Relaxed structures: AlSb

In AlSb, a fraction x of the Sb atoms was replaced by P. Every composition used one cell of 8 atoms with 4 of these sites, and the atoms and the lattice relaxed.

Al2SbP (P-4m2), relaxed in PW91 (Quantum ESPRESSO):
{"group": "P-4m2", "cell": {"a": 4.133, "c": 5.872}, "sites": [["Al", "2g", 0, 0.5, 0.2222], ["P", "1b", 0.5, 0.5, 0], ["Sb", "1d", 0, 0, 0.5]]}

Al2SbP (P-4m2), relaxed in PBE+D3(BJ) (CP2K):
{"group": "P-4m2", "cell": {"a": 4.1, "c": 5.817}, "sites": [["Al", "2g", 0, 0.5, 0.2218], ["P", "1b", 0.5, 0.5, 0], ["Sb", "1d", 0, 0, 0.5]]}
